Relaxed structures: Sn6SiO8

In Sn6SiO8, one Si atom in 4 was replaced by V, Fe or Bi. All runs used one cell of 60 atoms, in which the atoms and the lattice relaxed.

Sn6SiO8 (F-43m), relaxed in HSE12:
{"group": "F-43m", "cell": {"a": 10.356}, "sites": [["O", "16e", 0.1028, 0.1028, 0.1028], ["O", "16e", 0.1582, 0.1582, 0.8418], ["Si", "4d", 0.25, 0.25, 0.75], ["Sn", "24f", 0, 0, 0.2401]]}

V substituting for Si in Sn6SiO8 (F-43m), 1 in 4, relaxed in r2SCAN (doubtful: a missing or small moment may come from starting with too little spin, or none):
{"group": "P-43m", "cell": {"a": 10.415}, "sites": [["O", "4e", 0.0967, 0.0967, 0.0967], ["O", "4e", 0.3562, 0.3562, 0.3562], ["O", "12i", 0.0921, 0.4088, 0.4088], ["O", "12i", 0.1507, 0.1507, 0.3569], ["Si", "3c", 0, 0.5, 0.5], ["Sn", "12i", 0.0134, 0.2569, 0.2569], ["Sn", "12i", 0.2533, 0.2533, 0.4941], ["V", "1a", 0, 0, 0]]}

V substituting for Si in Sn6SiO8 (F-43m), 1 in 4, relaxed in PBEsol:
{"group": "P-43m", "cell": {"a": 10.342}, "sites": [["O", "4e", 0.0969, 0.0969, 0.0969], ["O", "4e", 0.3582, 0.3582, 0.3582], ["O", "12i", 0.0931, 0.408, 0.408], ["O", "12i", 0.1479, 0.1479, 0.3589], ["Si", "3c", 0, 0.5, 0.5], ["Sn", "12i", 0.0109, 0.2566, 0.2566], ["Sn", "12i", 0.2531, 0.2531, 0.4961], ["V", "1a", 0, 0, 0]]}

V substituting for Si in Sn6SiO8 (F-43m), 1 in 4, relaxed in r2SCAN+rVV10 (doubtful: a missing or small moment may come from starting with too little spin, or none):
{"group": "P-43m", "cell": {"a": 10.335}, "sites": [["O", "4e", 0.0971, 0.0971, 0.0971], ["O", "4e", 0.357, 0.357, 0.357], ["O", "12i", 0.0927, 0.4083, 0.4083], ["O", "12i", 0.1495, 0.1495, 0.3576], ["Si", "3c", 0, 0.5, 0.5], ["Sn", "12i", 0.0116, 0.2566, 0.2566], ["Sn", "12i", 0.2532, 0.2532, 0.4955], ["V", "1a", 0, 0, 0]]}

V substituting for Si in Sn6SiO8 (F-43m), 1 in 4, relaxed in HSE06 (doubtful: a missing or small moment may come from starting with too little spin, or none):
{"group": "P-43m", "cell": {"a": 10.445}, "sites": [["O", "4e", 0.0956, 0.0956, 0.0956], ["O", "4e", 0.3557, 0.3557, 0.3557], ["O", "12i", 0.0918, 0.4091, 0.4091], ["O", "12i", 0.1514, 0.1514, 0.3566], ["Si", "3c", 0, 0.5, 0.5], ["Sn", "12i", 0.0146, 0.2573, 0.2573], ["Sn", "12i", 0.2535, 0.2535, 0.4933], ["V", "1a", 0, 0, 0]]}

Fe substituting for Si in Sn6SiO8 (F-43m), 1 in 4, spin-polarized, relaxed in r2SCAN:
{"group": "P-43m", "cell": {"a": 10.364}, "sites": [["Fe", "1a", 0, 0, 0], ["O", "4e", 0.1051, 0.1051, 0.1051], ["O", "4e", 0.3559, 0.3559, 0.3559], ["O", "12i", 0.0936, 0.4089, 0.4089], ["O", "12i", 0.1486, 0.1486, 0.3599], ["Si", "3c", 0, 0.5, 0.5], ["Sn", "12i", 0.0138, 0.25, 0.25], ["Sn", "12i", 0.2528, 0.2528, 0.4942]]}

Fe substituting for Si in Sn6SiO8 (F-43m), 1 in 4, spin-polarized, relaxed in PBEsol:
{"group": "P-43m", "cell": {"a": 10.289}, "sites": [["Fe", "1a", 0, 0, 0], ["O", "4e", 0.1052, 0.1052, 0.1052], ["O", "4e", 0.3581, 0.3581, 0.3581], ["O", "12i", 0.0944, 0.408, 0.408], ["O", "12i", 0.1459, 0.1459, 0.3625], ["Si", "3c", 0, 0.5, 0.5], ["Sn", "12i", 0.0117, 0.2499, 0.2499], ["Sn", "12i", 0.2527, 0.2527, 0.4964]]}

Fe substituting for Si in Sn6SiO8 (F-43m), 1 in 4, spin-polarized, relaxed in r2SCAN+rVV10:
{"group": "P-43m", "cell": {"a": 10.285}, "sites": [["Fe", "1a", 0, 0, 0], ["O", "4e", 0.1054, 0.1054, 0.1054], ["O", "4e", 0.3569, 0.3569, 0.3569], ["O", "12i", 0.0941, 0.4084, 0.4084], ["O", "12i", 0.1475, 0.1475, 0.3611], ["Si", "3c", 0, 0.5, 0.5], ["Sn", "12i", 0.0123, 0.2501, 0.2501], ["Sn", "12i", 0.2528, 0.2528, 0.4958]]}

Bi substituting for Si in Sn6SiO8 (F-43m), 1 in 4, spin-polarized, relaxed in r2SCAN (doubtful: the cell's symmetry or starting geometry may have kept it from a lower structure):
{"group": "P-43m", "cell": {"a": 10.515}, "sites": [["Bi", "1a", 0, 0, 0], ["O", "4e", 0.1209, 0.1209, 0.1209], ["O", "4e", 0.3595, 0.3595, 0.3595], ["O", "12i", 0.0947, 0.4113, 0.4113], ["O", "12i", 0.1562, 0.1562, 0.3678], ["Si", "3c", 0, 0.5, 0.5], ["Sn", "12i", 0.0242, 0.2588, 0.2588], ["Sn", "12i", 0.2589, 0.2589, 0.4983]]}

Bi substituting for Si in Sn6SiO8 (F-43m), 1 in 4, spin-polarized, relaxed in PBEsol (doubtful: the cell's symmetry or starting geometry may have kept it from a lower structure):
{"group": "P-43m", "cell": {"a": 10.455}, "sites": [["Bi", "1a", 0, 0, 0], ["O", "4e", 0.1212, 0.1212, 0.1212], ["O", "4e", 0.3617, 0.3617, 0.3617], ["O", "12i", 0.0961, 0.4109, 0.4109], ["O", "12i", 0.1544, 0.1544, 0.3706], ["Si", "3c", 0, 0.5, 0.5], ["Sn", "12i", 0.0231, 0.2597, 0.2597], ["Sn", "12i", 0.2594, 0.2594, 0.5008]]}

Bi substituting for Si in Sn6SiO8 (F-43m), 1 in 4, spin-polarized, relaxed in r2SCAN+rVV10 (doubtful: the cell's symmetry or starting geometry may have kept it from a lower structure):
{"group": "P-43m", "cell": {"a": 10.437}, "sites": [["Bi", "1a", 0, 0, 0], ["O", "4e", 0.1214, 0.1214, 0.1214], ["O", "4e", 0.3606, 0.3606, 0.3606], ["O", "12i", 0.0955, 0.411, 0.411], ["O", "12i", 0.1556, 0.1556, 0.3694], ["Si", "3c", 0, 0.5, 0.5], ["Sn", "12i", 0.0234, 0.2595, 0.2595], ["Sn", "12i", 0.2593, 0.2593, 0.5004]]}
